Relaxed structures: PtSSe

One point defect at a time was put into PtSSe: S interstitial; Pt interstitial; H interstitial. The perfect cell has 24 atoms. Its lattice was held, and the atoms relaxed.

A neutral S interstitial in PtSSe (P-3m1), 24-atom cell, relaxed in PBE+D3(BJ) (VASP):
25
Lattice="3.6726 -6.3611 0 3.6726 6.3611 0 0 0 9.5061" pbc="T T T"
S 2.562 3.6 0.685
Se 4.348 4.631 1.162
Se 5.531 1.073 1.344
Se 3.637 -2.116 1.365
Se 1.822 1.027 1.365
Pt 5.377 -3.257 2.722
Pt 1.856 -3.177 2.71
Pt 0.013 0.016 2.71
Pt 3.691 0.01 2.652
S 5.526 -1.085 3.791
S 3.66 2.148 3.791
S 1.873 -1.039 3.883
S 3.605 -4.28 3.957
S 3.709 -2.133 5.728
S 1.844 1.098 5.728
S 5.58 1.101 5.736
S 3.712 4.264 5.757
Pt 3.724 0.03 6.78
Pt 1.889 -3.157 6.915
Pt 0.047 0.033 6.915
Pt 1.877 3.204 6.905
Se 1.955 -0.992 8.139
Se 5.499 -0.978 8.146
Se 3.739 2.07 8.146
Se 3.72 -4.213 8.241

A neutral Pt interstitial in PtSSe (P-3m1), 24-atom cell, relaxed in PBE+D3(BJ) (VASP):
{"group": "C2", "cell": {"a": 12.722, "b": 7.345, "c": 9.506, "beta": 90.0}, "sites": [["Pt", "2a", 0, 0.8868, 0], ["Pt", "4c", 0.0008, 0.4914, 0.7491], ["Pt", "4c", 0.0059, 0.0142, 0.7415], ["Pt", "4c", 0.2497, 0.7475, 0.2519], ["Pt", "4c", 0.2498, 0.2439, 0.2457], ["S", "4c", 0.0809, 0.2445, 0.1264], ["S", "4c", 0.1026, 0.6818, 0.1084], ["S", "4c", 0.1649, 0.9972, 0.8748], ["S", "4c", 0.168, 0.4912, 0.8749], ["Se", "4c", 0.0826, 0.7498, 0.6171], ["Se", "4c", 0.0905, 0.2607, 0.5991], ["Se", "4c", 0.1632, 0.9971, 0.3835], ["Se", "4c", 0.1672, 0.491, 0.3867]]}

A neutral H interstitial in PtSSe (P-3m1), 24-atom cell, relaxed in PBE+D3(BJ) (VASP):
25
Lattice="3.6726 -6.3611 0 3.6726 6.3611 0 0 0 9.5061" pbc="T T T"
Se 3.848 4.342 1.042
Se 3.698 -2.154 1.211
Se 5.478 1.042 1.166
Se 1.82 1.098 1.211
Pt 1.971 3.259 2.4
Pt 3.656 -0.009 2.493
Pt 7.322 -0.003 2.498
Pt 5.494 3.162 2.498
H 4.541 -3.739 3.593
S 5.515 -1.085 3.645
S 3.654 2.138 3.645
S 1.823 -1.068 3.677
S 3.286 -4.464 3.908
S 3.612 -2.144 5.846
S 1.785 1.02 5.846
S 5.442 1.021 5.842
S 3.622 4.211 5.835
Pt 5.456 -3.211 7.016
Pt 3.612 -0.035 7.024
Pt 7.29 -0.031 7.018
Pt 5.455 3.148 7.018
Se 3.624 -4.269 8.329
Se 5.45 -1.085 8.323
Se 3.621 2.082 8.323
Se 1.757 -1.106 8.353
